Relaxed structures: WMoSi4

Biaxial strain was applied to WMoSi4 in the (010) plane. Positive strain is tensile. Indices refer to the conventional cell of the ordered crystal (Cmme). On the tetragonal axes of the simpler crystal in which Mo and W aren't told apart, (010) is of the type {001}. The atoms and the rest of the lattice relaxed, so that the only stress is the imposed one.

WMoSi4 (Cmme), -2% biaxial strain in the (010) plane, relaxed in PBEsol (GPAW):
{"group": "Cmme", "cell": {"a": 4.436, "b": 7.893, "c": 8.871}, "sites": [["Mo", "4g", 0, 0.25, 0.3754], ["Si", "8m", 0, 0.084, 0.1257], ["Si", "8m", 0, 0.0845, 0.6243], ["W", "4g", 0, 0.25, 0.8746]]}

WMoSi4 (Cmme), -1% biaxial strain in the (010) plane, relaxed in PBEsol (GPAW):
{"group": "Cmme", "cell": {"a": 4.482, "b": 7.859, "c": 8.962}, "sites": [["Mo", "4g", 0, 0.25, 0.3754], ["Si", "8m", 0, 0.0843, 0.1256], ["Si", "8m", 0, 0.0847, 0.6244], ["W", "4g", 0, 0.25, 0.8746]]}

WMoSi4 (Cmme), +1% biaxial strain in the (010) plane, relaxed in PBEsol (GPAW):
{"group": "Cmme", "cell": {"a": 4.572, "b": 7.8, "c": 9.143}, "sites": [["Mo", "4g", 0, 0.25, 0.6246], ["Si", "8m", 0, 0.0849, 0.8745], ["Si", "8m", 0, 0.0851, 0.3755], ["W", "4g", 0, 0.25, 0.1254]]}

WMoSi4 (Cmme), +2% biaxial strain in the (010) plane, relaxed in PBEsol (GPAW):
{"group": "Cmme", "cell": {"a": 4.617, "b": 7.775, "c": 9.233}, "sites": [["Mo", "4g", 0, 0.25, 0.6246], ["Si", "8m", 0, 0.0851, 0.8745], ["Si", "8m", 0, 0.0853, 0.3754], ["W", "4g", 0, 0.25, 0.1254]]}

WMoSi4 (Cmme), +2% biaxial strain in the (010) plane, other dimensions held, relaxed in PBEsol (GPAW):
{"group": "Cmme", "cell": {"a": 4.617, "b": 7.828, "c": 9.233}, "sites": [["Mo", "4g", 0, 0.25, 0.6246], ["Si", "8m", 0, 0.0852, 0.8746], ["Si", "8m", 0, 0.0854, 0.3754], ["W", "4g", 0, 0.25, 0.1254]]}
